Relaxed structures: CoCu

Films of CoCu with (100) faces were cut to different thicknesses. Each has the bulk's composition, and bare surfaces. Indices refer to the conventional cell of the ordered crystal (C2/m). On the cubic axes of the simpler crystal in which Co and Cu aren't told apart, (100) is of the type {111}. The in-plane lattice was held at the bulk's, and all atoms relaxed.

CoCu (C2/m), spin-polarized, relaxed in PBEsol (VASP):
{"group": "C2/m", "cell": {"a": 12.756, "b": 2.448, "c": 4.389, "beta": 107.94}, "sites": [["Co", "2b", 0, 0.5, 0], ["Co", "4i", 0.1685, 0.5, 0.8567], ["Cu", "2c", 0, 0, 0.5], ["Cu", "4i", 0.1661, 0, 0.3462]]}

The (100) surface of CoCu (C2/m), 10.1 Å film, spin-polarized, relaxed in PBEsol (VASP):
10
Lattice="2.4479 0 0 0 4.3892 0 0 0 21.1023" pbc="T T F"
Cu 0 0.929 6.43
Co 1.224 3.146 6.601
Cu 1.224 1.551 8.517
Co 0 3.723 8.514
Cu 1.224 0.234 10.551
Co 0 2.428 10.551
Co 0 1.133 12.588
Cu 1.224 3.306 12.585
Co 1.224 1.711 14.502
Cu 0 3.928 14.672

The (100) surface of CoCu (C2/m), 16.2 Å film, spin-polarized, relaxed in PBEsol (VASP):
16
Lattice="2.4479 0 0 0 4.3892 0 0 0 27.1696" pbc="T T F"
Cu 0 0.938 6.43
Co 1.224 3.156 6.606
Cu 1.224 1.552 8.517
Co 0 3.724 8.519
Cu 1.224 0.242 10.554
Co 0 2.431 10.551
Co 0 1.141 12.598
Cu 1.224 3.298 12.566
Co 1.224 1.755 14.571
Cu 0 3.987 14.603
Co 1.224 0.465 16.618
Cu 0 2.654 16.615
Cu 0 1.344 18.653
Co 1.224 3.561 18.65
Co 0 4.129 20.563
Cu 1.224 1.958 20.739
